Relaxed structures: La2RuNi3Si4

In La2RuNi3Si4, one Ru atom in 4 was replaced by Fe, Cu or Pd. All runs used one cell of 40 atoms, in which the atoms and the lattice relaxed.

La2RuNi3Si4 (P-4m2), relaxed in PBEsol:
{"group": "P-4m2", "cell": {"a": 4.045, "c": 9.762}, "sites": [["La", "2g", 0, 0.5, 0.259], ["Ni", "1a", 0, 0, 0], ["Ni", "2g", 0, 0.5, 0.6214], ["Ru", "1b", 0.5, 0.5, 0], ["Si", "1c", 0.5, 0.5, 0.5], ["Si", "1d", 0, 0, 0.5], ["Si", "2g", 0, 0.5, 0.8712]]}

La2RuNi3Si4 (P-4m2), relaxed in HSE06:
{"group": "P-4m2", "cell": {"a": 4.059, "c": 9.859}, "sites": [["La", "2g", 0, 0.5, 0.2608], ["Ni", "1a", 0, 0, 0], ["Ni", "2g", 0, 0.5, 0.6183], ["Ru", "1b", 0.5, 0.5, 0], ["Si", "1c", 0.5, 0.5, 0.5], ["Si", "1d", 0, 0, 0.5], ["Si", "2g", 0, 0.5, 0.8744]]}

La2RuNi3Si4 (P-4m2), relaxed in HSEsol:
{"group": "P-4m2", "cell": {"a": 4.03, "c": 9.771}, "sites": [["La", "2g", 0, 0.5, 0.2605], ["Ni", "1a", 0, 0, 0], ["Ni", "2g", 0, 0.5, 0.6189], ["Ru", "1b", 0.5, 0.5, 0], ["Si", "1c", 0.5, 0.5, 0.5], ["Si", "1d", 0, 0, 0.5], ["Si", "2g", 0, 0.5, 0.8738]]}

Fe substituting for Ru in La2RuNi3Si4 (P-4m2), 1 in 4, relaxed in r2SCAN:
{"group": "I-4m2", "cell": {"a": 8.119, "c": 19.749}, "sites": [["Fe", "2a", 0, 0, 0], ["La", "8i", 0, 0.2485, 0.8708], ["La", "8i", 0, 0.2522, 0.3705], ["Ni", "8g", 0.2493, 0.2493, 0], ["Ni", "8i", 0, 0.2495, 0.1904], ["Ni", "8i", 0, 0.2503, 0.6893], ["Ru", "2b", 0, 0, 0.5], ["Ru", "4f", 0, 0.5, 0.0004], ["Si", "2c", 0, 0.5, 0.25], ["Si", "2d", 0, 0.5, 0.75], ["Si", "4e", 0, 0, 0.2508], ["Si", "8h", 0.2495, 0.2505, 0.75], ["Si", "8i", 0, 0.2427, 0.0617], ["Si", "8i", 0, 0.2502, 0.5632]]}

Fe substituting for Ru in La2RuNi3Si4 (P-4m2), 1 in 4, relaxed in PBEsol:
{"group": "I-4m2", "cell": {"a": 8.071, "c": 19.494}, "sites": [["Fe", "2a", 0, 0, 0], ["La", "8i", 0, 0.2489, 0.8712], ["La", "8i", 0, 0.2523, 0.3712], ["Ni", "8g", 0.2495, 0.2495, 0], ["Ni", "8i", 0, 0.2496, 0.1893], ["Ni", "8i", 0, 0.2502, 0.6888], ["Ru", "2b", 0, 0, 0.5], ["Ru", "4f", 0, 0.5, 0.0006], ["Si", "2c", 0, 0.5, 0.25], ["Si", "2d", 0, 0.5, 0.75], ["Si", "4e", 0, 0, 0.2507], ["Si", "8h", 0.2498, 0.2502, 0.75], ["Si", "8i", 0, 0.2421, 0.0628], ["Si", "8i", 0, 0.2502, 0.5644]]}

Fe substituting for Ru in La2RuNi3Si4 (P-4m2), 1 in 4, relaxed in HSE06:
{"group": "I-4m2", "cell": {"a": 8.099, "c": 19.683}, "sites": [["Fe", "2a", 0, 0, 0], ["La", "8i", 0, 0.2481, 0.8708], ["La", "8i", 0, 0.2522, 0.3703], ["Ni", "8g", 0.2496, 0.2496, 0], ["Ni", "8i", 0, 0.2495, 0.1913], ["Ni", "8i", 0, 0.2505, 0.69], ["Ru", "2b", 0, 0, 0.5], ["Ru", "4f", 0, 0.5, 0.0004], ["Si", "2c", 0, 0.5, 0.25], ["Si", "2d", 0, 0.5, 0.75], ["Si", "4e", 0, 0, 0.251], ["Si", "8h", 0.2493, 0.2507, 0.75], ["Si", "8i", 0, 0.2427, 0.0613], ["Si", "8i", 0, 0.2499, 0.5626]]}

Fe substituting for Ru in La2RuNi3Si4 (P-4m2), 1 in 4, relaxed in HSEsol:
{"group": "I-4m2", "cell": {"a": 8.038, "c": 19.514}, "sites": [["Fe", "2a", 0, 0, 0], ["La", "8i", 0, 0.2482, 0.8709], ["La", "8i", 0, 0.2524, 0.3705], ["Ni", "8g", 0.2495, 0.2495, 0], ["Ni", "8i", 0, 0.2495, 0.1909], ["Ni", "8i", 0, 0.2504, 0.6897], ["Ru", "2b", 0, 0, 0.5], ["Ru", "4f", 0, 0.5, 0.0005], ["Si", "2c", 0, 0.5, 0.25], ["Si", "2d", 0, 0.5, 0.75], ["Si", "4e", 0, 0, 0.2511], ["Si", "8h", 0.2494, 0.2506, 0.75], ["Si", "8i", 0, 0.2419, 0.0615], ["Si", "8i", 0, 0.2499, 0.563]]}

Cu substituting for Ru in La2RuNi3Si4 (P-4m2), 1 in 4, relaxed in r2SCAN:
{"group": "I-4m2", "cell": {"a": 8.164, "c": 19.642}, "sites": [["Cu", "2a", 0, 0, 0], ["La", "8i", 0, 0.2492, 0.8715], ["La", "8i", 0, 0.2503, 0.3707], ["Ni", "8g", 0.2486, 0.2486, 0.5], ["Ni", "8i", 0, 0.2498, 0.1904], ["Ni", "8i", 0, 0.2507, 0.6899], ["Ru", "2b", 0, 0, 0.5], ["Ru", "4f", 0, 0.5, 0.0004], ["Si", "2c", 0, 0.5, 0.25], ["Si", "2d", 0, 0.5, 0.75], ["Si", "4e", 0, 0, 0.2504], ["Si", "8h", 0.2494, 0.2506, 0.75], ["Si", "8i", 0, 0.2499, 0.5629], ["Si", "8i", 0, 0.2505, 0.0637]]}

Cu substituting for Ru in La2RuNi3Si4 (P-4m2), 1 in 4, relaxed in PBEsol:
{"group": "I-4m2", "cell": {"a": 8.112, "c": 19.404}, "sites": [["Cu", "2a", 0, 0, 0], ["La", "8i", 0, 0.2495, 0.8718], ["La", "8i", 0, 0.2506, 0.3713], ["Ni", "8g", 0.2485, 0.2485, 0.5], ["Ni", "8i", 0, 0.2497, 0.1897], ["Ni", "8i", 0, 0.2507, 0.6892], ["Ru", "2b", 0, 0, 0.5], ["Ru", "4f", 0, 0.5, 0.0004], ["Si", "2c", 0, 0.5, 0.25], ["Si", "2d", 0, 0.5, 0.75], ["Si", "4e", 0, 0, 0.2505], ["Si", "8h", 0.2495, 0.2505, 0.75], ["Si", "8i", 0, 0.2492, 0.0645], ["Si", "8i", 0, 0.2498, 0.5642]]}

Cu substituting for Ru in La2RuNi3Si4 (P-4m2), 1 in 4, relaxed in HSE06:
{"group": "I-4m2", "cell": {"a": 8.142, "c": 19.62}, "sites": [["Cu", "2a", 0, 0, 0], ["La", "8i", 0, 0.2494, 0.3706], ["La", "8i", 0, 0.2495, 0.8712], ["Ni", "8g", 0.2485, 0.2485, 0.5], ["Ni", "8i", 0, 0.2499, 0.1914], ["Ni", "8i", 0, 0.2506, 0.6909], ["Ru", "2b", 0, 0, 0.5], ["Ru", "4f", 0, 0.5, 0.0003], ["Si", "2c", 0, 0.5, 0.25], ["Si", "2d", 0, 0.5, 0.75], ["Si", "4e", 0, 0, 0.2503], ["Si", "8h", 0.2493, 0.2507, 0.75], ["Si", "8i", 0, 0.2504, 0.5624], ["Si", "8i", 0, 0.2546, 0.0643]]}

Cu substituting for Ru in La2RuNi3Si4 (P-4m2), 1 in 4, relaxed in HSEsol:
{"group": "I-4m2", "cell": {"a": 8.083, "c": 19.435}, "sites": [["Cu", "2a", 0, 0, 0], ["La", "8i", 0, 0.2494, 0.8713], ["La", "8i", 0, 0.2497, 0.3708], ["Ni", "8g", 0.2484, 0.2484, 0.5], ["Ni", "8i", 0, 0.2498, 0.1911], ["Ni", "8i", 0, 0.2506, 0.6906], ["Ru", "2b", 0, 0, 0.5], ["Ru", "4f", 0, 0.5, 0.0003], ["Si", "2c", 0, 0.5, 0.25], ["Si", "2d", 0, 0.5, 0.75], ["Si", "4e", 0, 0, 0.2504], ["Si", "8h", 0.2493, 0.2507, 0.75], ["Si", "8i", 0, 0.2504, 0.5629], ["Si", "8i", 0, 0.2533, 0.0643]]}

Pd substituting for Ru in La2RuNi3Si4 (P-4m2), 1 in 4, relaxed in r2SCAN:
{"group": "I-4m2", "cell": {"a": 8.159, "c": 19.747}, "sites": [["La", "8i", 0, 0.2482, 0.3699], ["La", "8i", 0, 0.2508, 0.8704], ["Ni", "8g", 0.2491, 0.2491, 0.5], ["Ni", "8i", 0, 0.2501, 0.1902], ["Ni", "8i", 0, 0.2504, 0.6905], ["Pd", "2a", 0, 0, 0], ["Ru", "2b", 0, 0, 0.5], ["Ru", "4f", 0, 0.5, 0.0004], ["Si", "2c", 0, 0.5, 0.25], ["Si", "2d", 0, 0.5, 0.75], ["Si", "4e", 0, 0, 0.2497], ["Si", "8h", 0.2498, 0.2502, 0.75], ["Si", "8i", 0, 0.2505, 0.5631], ["Si", "8i", 0, 0.256, 0.0653]]}

Pd substituting for Ru in La2RuNi3Si4 (P-4m2), 1 in 4, relaxed in PBEsol:
{"group": "I-4m2", "cell": {"a": 8.105, "c": 19.523}, "sites": [["La", "8i", 0, 0.2484, 0.3705], ["La", "8i", 0, 0.2508, 0.8707], ["Ni", "8g", 0.2494, 0.2494, 0.5], ["Ni", "8i", 0, 0.2499, 0.1896], ["Ni", "8i", 0, 0.2505, 0.6895], ["Pd", "2a", 0, 0, 0], ["Ru", "2b", 0, 0, 0.5], ["Ru", "4f", 0, 0.5, 0.0003], ["Si", "2c", 0, 0.5, 0.25], ["Si", "2d", 0, 0.5, 0.75], ["Si", "4e", 0, 0, 0.2499], ["Si", "8h", 0.2497, 0.2503, 0.75], ["Si", "8i", 0, 0.2505, 0.5643], ["Si", "8i", 0, 0.2551, 0.0662]]}

Pd substituting for Ru in La2RuNi3Si4 (P-4m2), 1 in 4, relaxed in HSE06:
{"group": "I-4m2", "cell": {"a": 8.133, "c": 19.725}, "sites": [["La", "8i", 0, 0.2478, 0.3697], ["La", "8i", 0, 0.2508, 0.8702], ["Ni", "8g", 0.249, 0.249, 0.5], ["Ni", "8i", 0, 0.2501, 0.1909], ["Ni", "8i", 0, 0.2504, 0.6913], ["Pd", "2a", 0, 0, 0], ["Ru", "2b", 0, 0, 0.5], ["Ru", "4f", 0, 0.5, 0.0004], ["Si", "2c", 0, 0.5, 0.25], ["Si", "2d", 0, 0.5, 0.75], ["Si", "4e", 0, 0, 0.2496], ["Si", "8h", 0.2498, 0.2502, 0.75], ["Si", "8i", 0, 0.251, 0.5627], ["Si", "8i", 0, 0.2579, 0.0653]]}

Pd substituting for Ru in La2RuNi3Si4 (P-4m2), 1 in 4, relaxed in HSEsol:
{"group": "I-4m2", "cell": {"a": 8.071, "c": 19.557}, "sites": [["La", "8i", 0, 0.2478, 0.3698], ["La", "8i", 0, 0.2508, 0.8702], ["Ni", "8g", 0.2493, 0.2493, 0.5], ["Ni", "8i", 0, 0.2501, 0.1907], ["Ni", "8i", 0, 0.2504, 0.691], ["Pd", "2a", 0, 0, 0], ["Ru", "2b", 0, 0, 0.5], ["Ru", "4f", 0, 0.5, 0.0004], ["Si", "2c", 0, 0.5, 0.25], ["Si", "2d", 0, 0.5, 0.75], ["Si", "4e", 0, 0, 0.2497], ["Si", "8h", 0.2498, 0.2502, 0.75], ["Si", "8i", 0, 0.2511, 0.563], ["Si", "8i", 0, 0.2573, 0.0656]]}
